Relaxed structures: Ba3ZrRu2O9

In Ba3ZrRu2O9, one Ru atom in 4 was replaced by Mn or Mo. All runs used one cell of 30 atoms, in which the atoms and the lattice relaxed.

Mn substituting for Ru in Ba3ZrRu2O9 (P63/mmc), 1 in 4, spin-polarized, relaxed in r2SCAN:
30
Lattice="5.7875 0 0 -2.8937 5.0121 0 0 0 14.2729" pbc="T T T"
Zr 0 0 0.028
O 1.48 0.854 1.176
O 4.308 0.854 1.176
O 2.894 3.303 1.176
Ba 0 3.341 1.381
Ru 2.894 1.671 2.345
Ba 0 0 3.599
O 2.894 0.096 3.578
O 1.53 2.458 3.578
O 4.258 2.458 3.578
Ru 2.894 1.671 4.809
Ba 0 3.341 5.827
O 1.471 0.849 5.976
O 4.316 0.849 5.976
O 2.894 3.313 5.976
Zr 0 0 7.145
O 0 1.741 8.361
O -1.386 4.142 8.361
O 1.386 4.142 8.361
Ba 2.894 1.671 8.478
Mn 0 3.341 9.362
O -1.283 2.601 10.648
O 1.283 2.601 10.648
O 0 4.822 10.648
Ba 0 0 10.673
Ru 0 3.341 11.972
Ba 2.894 1.671 12.935
O 0 1.704 13.061
O -1.418 4.16 13.061
O 1.418 4.16 13.061

Mn substituting for Ru in Ba3ZrRu2O9 (P63/mmc), 1 in 4, spin-polarized, relaxed in PBEsol:
30
Lattice="5.7348 0 0 -2.8674 4.9665 0 0 0 14.159" pbc="T T T"
Zr 0 0 0.006
O 1.472 0.85 1.177
O 4.263 0.85 1.177
O 2.867 3.267 1.177
Ba 0 3.311 1.354
Ru 2.867 1.655 2.317
O 2.867 0.086 3.55
O 1.508 2.44 3.55
O 4.226 2.44 3.55
Ba 0 0 3.57
Ru 2.867 1.655 4.781
Ba 0 3.311 5.803
O 1.462 0.844 5.921
O 4.272 0.844 5.921
O 2.867 3.278 5.921
Zr 0 0 7.108
O 0 1.727 8.295
O -1.372 4.103 8.295
O 1.372 4.103 8.295
Ba 2.867 1.655 8.433
Mn 0 3.311 9.324
Ba 0 0 10.59
O -1.298 2.562 10.553
O 1.298 2.562 10.553
O 0 4.81 10.553
Ru 0 3.311 11.851
Ba 2.867 1.655 12.806
O 0 1.691 12.959
O -1.403 4.121 12.959
O 1.403 4.121 12.959

Mn substituting for Ru in Ba3ZrRu2O9 (P63/mmc), 1 in 4, spin-polarized, relaxed in r2SCAN+rVV10:
30
Lattice="5.7648 0 0 -2.8824 4.9925 0 0 0 14.2268" pbc="T T T"
Zr 0 0 0.027
O 1.476 0.852 1.174
O 4.289 0.852 1.174
O 2.882 3.288 1.174
Ba 0 3.328 1.376
Ru 2.882 1.664 2.338
Ba 0 0 3.587
O 2.882 0.086 3.567
O 1.516 2.453 3.567
O 4.249 2.453 3.567
Ru 2.882 1.664 4.794
Ba 0 3.328 5.804
O 1.467 0.847 5.956
O 4.298 0.847 5.956
O 2.882 3.298 5.956
Zr 0 0 7.125
O 0 1.734 8.335
O -1.38 4.125 8.335
O 1.38 4.125 8.335
Ba 2.882 1.664 8.454
Mn 0 3.328 9.334
Ba 0 0 10.641
O -1.286 2.586 10.613
O 1.286 2.586 10.613
O 0 4.813 10.613
Ru 0 3.328 11.932
Ba 2.882 1.664 12.885
O 0 1.698 13.019
O -1.412 4.144 13.019
O 1.412 4.144 13.019

Mo substituting for Ru in Ba3ZrRu2O9 (P63/mmc), 1 in 4, spin-polarized, relaxed in r2SCAN:
30
Lattice="5.822 0 0 -2.911 5.042 0 0 0 14.2895" pbc="T T T"
Zr 0 0 0.003
O 1.486 0.858 1.198
O 4.336 0.858 1.198
O 2.911 3.326 1.198
Ba 0 3.361 1.325
Ru 2.911 1.681 2.348
Ba 0 0 3.521
O 2.911 0.094 3.565
O 1.537 2.474 3.565
O 4.285 2.474 3.565
Ru 2.911 1.681 4.813
Ba 0 3.361 5.665
O 1.481 0.855 6.013
O 4.341 0.855 6.013
O 2.911 3.332 6.013
Zr 0 0 7.079
O 0 1.741 8.41
Ba 2.911 1.681 8.419
O -1.403 4.172 8.41
O 1.403 4.172 8.41
Mo 0 3.361 9.496
O -1.382 2.564 10.648
O 1.382 2.564 10.648
O 0 4.957 10.648
Ba 0 0 10.792
Ru 0 3.361 11.969
Ba 2.911 1.681 12.996
O 0 1.703 13.09
O -1.436 4.19 13.09
O 1.436 4.19 13.09

Mo substituting for Ru in Ba3ZrRu2O9 (P63/mmc), 1 in 4, spin-polarized, relaxed in PBEsol (doubtful):
30
Lattice="5.7667 0 0 -2.8833 4.9941 0 0 0 14.2215" pbc="T T T"
Zr 0 0 0.004
O 1.473 0.851 1.193
O 4.293 0.851 1.193
O 2.883 3.293 1.193
Ba 0 3.329 1.325
Ru 2.883 1.665 2.332
Ba 0 0 3.494
O 2.883 0.086 3.564
O 1.516 2.454 3.564
O 4.25 2.454 3.564
Ru 2.883 1.665 4.799
Ba 0 3.329 5.623
O 1.477 0.853 5.975
O 4.289 0.853 5.975
O 2.883 3.288 5.975
Zr 0 0 7.047
O 0 1.716 8.359
Ba 2.883 1.665 8.394
O -1.397 4.136 8.359
O 1.397 4.136 8.359
Mo 0 3.329 9.441
O -1.377 2.534 10.604
O 1.377 2.534 10.604
O 0 4.919 10.604
Ba 0 0 10.747
Ru 0 3.329 11.91
Ba 2.883 1.665 12.933
O 0 1.693 13.027
O -1.417 4.148 13.027
O 1.417 4.148 13.027

Mo substituting for Ru in Ba3ZrRu2O9 (P63/mmc), 1 in 4, spin-polarized, relaxed in r2SCAN+rVV10:
30
Lattice="5.7988 0 0 -2.8994 5.0219 0 0 0 14.2429" pbc="T T T"
Zr 0 0 0.004
O 1.482 0.855 1.193
O 4.317 0.855 1.193
O 2.899 3.311 1.193
Ba 0 3.348 1.327
Ru 2.899 1.674 2.34
Ba 0 0 3.515
O 2.899 0.085 3.553
O 1.523 2.469 3.553
O 4.276 2.469 3.553
Ru 2.899 1.674 4.797
Ba 0 3.348 5.65
O 1.477 0.853 5.991
O 4.321 0.853 5.991
O 2.899 3.316 5.991
Zr 0 0 7.058
O 0 1.732 8.382
Ba 2.899 1.674 8.397
O -1.399 4.156 8.382
O 1.399 4.156 8.382
Mo 0 3.348 9.467
O -1.385 2.548 10.612
O 1.385 2.548 10.612
O 0 4.947 10.612
Ba 0 0 10.757
Ru 0 3.348 11.929
Ba 2.899 1.674 12.948
O 0 1.698 13.046
O -1.429 4.173 13.046
O 1.429 4.173 13.046
